Zr2TiN (Immm)

The starting structure is a calculated one from the Alexandria database (agm003636081).

Method
The geometry is from r2SCAN (our DFT code, 500 eV cutoff) under symmetry constraints. Values from PBEsol (our DFT code) follow a separate relaxation.

Computing times, on virtual CPUs of a shared AMD EPYC server
Method | k-points | One run
r2SCAN (our DFT code) | 12×12×12 | 66 s on 1 CPU
PBEsol (our DFT code) | 12×12×12 | 44 s on 1 CPU
mBEEF (VASP) | 12×12×12 | not given
LAK (VASP) | 12×12×12 | not given
HSE06 (our DFT code) | 10×10×10 | 53 s on 6 CPUs
HISS (our DFT code) | 10×10×10 | 56 s on 6 CPUs
PBEsol+DMFT (w2dynamics) | 12×12×12 | not given
One run is the wall time to compute the 4-atom cell from scratch, at fixed geometry with those k-points, plus any analysis of its bands, orbitals and charges, which differs between methods. DMFT's k-points and times are for primitive cells, which can have fewer atoms, and one run covers its bands and all the iterations of its loop.

The plasma energy is the unscreened one, from the bands' slopes on the Fermi surface, which was sampled on a fine grid of its own, and not on the k-mesh. It is not the plasmon's energy, which is shifted by transitions between bands. Among metals that have been measured, Drude fits to optical data mostly come within 10% of such values for simple and noble metals. They are up to about 40% lower for transition metals and their compounds, and lower still for strongly correlated ones. The mean over directions is a root mean square. The resistivity is only the part that phonons cause in a perfect, ordered crystal, by the Boltzmann equation with harmonic phonons and no thermal expansion. In tests, half of 74 compounds measured 1.1 to 2 times r2SCAN's value, or 1.2 to 2.1 times PBEsol's, in part from their defects. A quarter measured more, carbides often several times as much, and a few about a third less than was computed. The mean over directions is the inverse of the mean conductivity, and is near a polycrystal's value.

Structure
The crystal is orthorhombic (Immm). Its primitive cell in fractional coordinates:
a, b, c = 3.326, 4.082, 5.638 Å; α, β, γ = 111.23°, 107.15°, 90°
N 0 0.5 0
Ti 0 0 0
Zr 0.6528 0.6528 0.3057
Zr 0.3472 0.3472 0.6943

Stability
At 0 K, r2SCAN finds no imaginary vibration in a supercell of 256 atoms.

Properties
Method | Formation energy (eV/atom) | Volume per atom (Å³) | Resistivity from phonons at 300 K (mean over directions), in μΩ cm | Drude plasma energy (mean over directions), in eV
r2SCAN | −1.051 | 16.92 | 35.1 | 3.52
PBEsol | −1.037 | 16.46 | 32.1 | 3.72

It has no band gap in r2SCAN, and the states at the Fermi level are mainly Zr d and Ti d. It has none in HSE06 or HISS either. Dynamical mean-field theory (PBEsol+DMFT in w2dynamics; U = 4.6 eV and J = 0.57 eV on Ti d; a static U of 6 eV on N p) describes the paramagnet at 600 K. Such results depend on U and J, and some true Mott insulators stay metals. The paramagnet is a Fermi liquid. It has a mass enhancement of 1.1 and no large unscreened d moment.